Monoclinic Pt5Ga from first principles

This crystal was built from Pt5Zn (C2/m) by replacing Zn by Ga.

The geometry is from r2SCAN (500 eV cutoff) under symmetry constraints. Values from the hybrid HSE06, PBEsol and the machine-learned potential MACE-MPA-0 follow a separate relaxation.

Computing times, on virtual CPUs of a shared Intel Xeon server
Method | k-points | One run
r2SCAN | 14×7×14 | 2.4 min on 2 CPUs
PBEsol | 14×7×14 | 3.1 min on 1 CPU
HSE06 | 11×6×11 | 1.7 min on 8 CPUs
MACE-MPA-0 | n/a | under 1 s on 1 CPU
One run is the wall time to compute the 6-atom cell from scratch, at fixed geometry with those k-points, plus any analysis of its bands, orbitals and charges, which differs between methods.

HSE06 tends to make a metal's bands too wide and its moments too large, so a GGA is often nearer to measurement. The density of states is a broadened average over interpolated bands, and can be 20% or more from the value at the Fermi level itself.

The crystal is monoclinic, C2/m (No. 12), with a = 11.983 Å, b = 2.822 Å, c = 5.553 Å, β = 105.1°. Its sites are Ga 2c (0, 0, 1/2); Pt 2a (0, 0, 0), 4i (0.6661, 0, 0.331), 4i (0.3427, 0, 0.181).

Property | r2SCAN | HSE06 | PBEsol | MACE-MPA-0
Formation energy (eV/atom) | −0.273 | −0.355 | −0.263 | −0.263
Volume per atom (Å³) | 15.11 | 14.99 | 14.87 | 15.44
Bulk modulus (GPa) | n/a | n/a | 256 | 221
Density of states at E_F (states/eV per atom) | 0.84 | 0.62 | 0.89 | n/a
Shear modulus (GPa) | n/a | n/a | 62 | 49
Debye temperature from elasticity (K) | n/a | n/a | 245 | 219
Highest phonon at Γ (cm⁻¹) | 201 | n/a | 202 | 193

It has no band gap in r2SCAN, and the states at the Fermi level are mainly Pt d. It has none in HSE06 either.

At 0 K, r2SCAN finds no imaginary vibration at the zone centre.